Relaxed structures: Re2Ni4GaAl

Films of Re2Ni4GaAl with (100) faces were cut to different thicknesses. Each has the bulk's composition, and bare surfaces. Indices refer to the conventional cell of the ordered crystal (C2/m). On the tetragonal axes of the simpler crystal in which Al and Ga aren't told apart, (100) is of the type {001}. The in-plane lattice was held at the bulk's, and all atoms relaxed.

The (100) surface of Re2Ni4GaAl (C2/m), 3.5 Å film, relaxed in PBEsol:
8
Lattice="3.7611 0 0 0 7.3814 0 0 0 16.3717" pbc="T T F"
Ni 1.881 3.83 6.621
Ni 0 5.646 6.765
Re 0 3.544 8.032
Ga 1.881 1.848 8.186
Al 1.881 5.539 8.186
Re 0 0.153 8.34
Ni 0 5.432 9.607
Ni 1.881 7.248 9.751

The (100) surface of Re2Ni4GaAl (C2/m), 7.1 Å film, relaxed in PBEsol:
16
Lattice="3.7611 0 0 0 7.3814 0 0 0 19.8985" pbc="T T F"
Ni 1.881 3.852 6.663
Ni 0 5.55 6.754
Ga 1.881 1.806 7.946
Re 0 0.074 8.214
Re 0 3.603 8.201
Al 1.881 5.574 8.261
Ni 1.881 0.013 9.84
Ni 0 5.53 9.918
Ni 1.881 3.706 9.98
Ni 0 1.841 10.058
Al 0 3.662 11.637
Re 1.881 1.78 11.684
Re 1.881 5.633 11.697
Ga 0 0.049 11.953
Ni 1.881 3.686 13.145
Ni 0 5.384 13.236

The (100) surface of Re2Ni4GaAl (C2/m), 10.6 Å film, relaxed in PBEsol:
24
Lattice="3.7611 0 0 0 7.3814 0 0 0 23.4253" pbc="T T F"
Ni 1.881 3.949 6.694
Ni 0 5.595 6.81
Ga 1.881 1.82 7.775
Re 0 0.127 8.223
Re 0 3.605 8.2
Al 1.881 5.605 8.363
Ni 1.881 0.195 9.792
Ni 0 5.418 9.932
Ni 0 1.896 10.046
Ni 1.881 3.61 10.032
Re 1.881 5.661 11.606
Ga 0 0.006 11.713
Al 0 3.697 11.713
Re 1.881 1.733 11.819
Ni 1.881 3.784 13.393
Ni 0 5.498 13.379
Ni 0 1.975 13.493
Ni 1.881 7.199 13.633
Al 1.881 1.789 15.062
Re 0 3.789 15.225
Re 0 7.266 15.202
Ga 1.881 5.574 15.65
Ni 0 1.798 16.615
Ni 1.881 3.444 16.732
